Relaxed structures: Ba2NaAgCu2O4

In Ba2NaAgCu2O4, one Cu atom in 6 (6-fold site) was replaced by Zn, Pd or Pb. All runs used one cell of 30 atoms, in which the atoms and the lattice relaxed.

Zn substituting for Cu (6-fold site) in Ba2NaAgCu2O4 (P-1), 1 in 6, relaxed in PBE:
30
Lattice="4.8287 -0.7133 5.0043 0.9965 -8.7041 0.2746 8.1497 3.5627 -5.1872" pbc="T T T"
Ba 7.81 -3.925 -3.718
Cu 8.583 1.273 -2.604
Ag 6.57 -0.645 -2.533
Ag 11.553 -5.463 -2.41
O 7.289 0.982 -1.345
O 12.248 -3.808 -1.229
O 3.265 -2.879 -1.209
Ba 10.225 -2.201 -1.186
O 12.019 -0.065 -1.241
O 3.049 0.925 -1.174
Ba 6.326 -6.07 -1.073
O 8.037 -3.937 -1.093
Na 13.424 -1.518 -0.05
Cu 10.974 0.934 -0.107
Cu 6.995 -2.938 0.046
Na 4.545 -0.485 -0.01
Na 9.483 -5.354 0.107
Zn 2.993 -6.779 0.198
Ba 7.744 0.197 1.125
O 5.95 -1.938 1.18
O 10.928 -6.771 1.306
O 1.941 -5.778 1.296
Ba 3.737 -3.551 1.315
O 10.68 -2.986 1.285
O 1.725 -1.974 1.331
O 6.717 -6.899 1.443
Cu 9.386 -3.276 2.544
Ag 7.413 -5.244 2.624
Cu 5.408 -7.135 2.701
Ba 6.082 -2.015 3.811

Pd substituting for Cu (6-fold site) in Ba2NaAgCu2O4 (P-1), 1 in 6, spin-polarized, relaxed in PBE:
30
Lattice="4.8046 -0.6974 5.0248 0.9602 -8.6439 0.2851 8.078 3.5725 -5.1681" pbc="T T T"
Na 8.537 -0.659 -4.988
Ba 7.806 -3.884 -3.718
Cu 8.49 1.303 -2.586
Ag 6.506 -0.616 -2.513
Cu 4.522 -2.535 -2.44
O 3.125 0.838 -1.272
O 7.204 0.99 -1.334
O 12.111 -3.825 -1.214
O 3.249 -2.824 -1.17
Ba 10.137 -2.165 -1.153
O 11.918 -0.024 -1.21
O 7.968 -3.881 -1.075
Ba 6.167 -5.991 -1.022
Cu 10.882 0.958 -0.064
Na 4.475 -0.573 -0.038
Na 9.389 -5.286 0.142
Cu 6.935 -2.887 0.063
Pd 2.947 -6.724 0.214
O 5.899 -1.905 1.209
Ba 7.68 0.235 1.152
Ba 3.709 -3.619 1.333
O 10.613 -2.92 1.333
O 1.685 -1.98 1.313
O 10.809 -6.692 1.36
O 1.809 -5.642 1.414
O 6.666 -6.748 1.498
Ag 3.333 -8.971 2.729
Cu 5.35 -7.073 2.726
Ag 7.366 -5.174 2.723
Ba 6.03 -1.883 3.834

Pb substituting for Cu (6-fold site) in Ba2NaAgCu2O4 (P-1), 1 in 6, spin-polarized, relaxed in PBE:
30
Lattice="4.8801 -0.7833 5.033 1.165 -8.9793 0.2157 8.0465 3.4727 -5.0966" pbc="T T T"
Ba 7.751 -4.188 -3.607
O 9.816 -2.26 -3.585
Cu 8.677 1.292 -2.576
Cu 4.709 -2.675 -2.441
Ag 6.658 -0.652 -2.432
O 3.281 0.579 -1.352
O 7.382 0.983 -1.323
O 12.29 -3.992 -1.246
O 3.403 -2.998 -1.204
Ba 6.374 -6.569 -1.053
Ba 10.118 -2.526 -1.066
O 11.949 -0.323 -1.086
O 8.039 -4.323 -0.986
Pb 2.784 -6.963 -0.24
Na 4.433 -0.936 -0.064
Cu 10.94 0.745 0.015
Na 9.451 -5.951 0.06
Cu 7.006 -3.274 0.119
Na 13.137 -1.922 0.118
Ba 7.76 -0.04 1.13
O 5.994 -2.179 1.19
O 11.067 -7.17 1.317
O 1.978 -1.824 1.336
Ba 3.654 -3.787 1.387
O 10.92 -3.055 1.413
O 7.071 -7.156 1.538
Ag 3.656 -9.149 2.728
Cu 5.659 -7.323 2.691
Ag 7.682 -5.453 2.682
Ba 6.173 -2.276 3.812
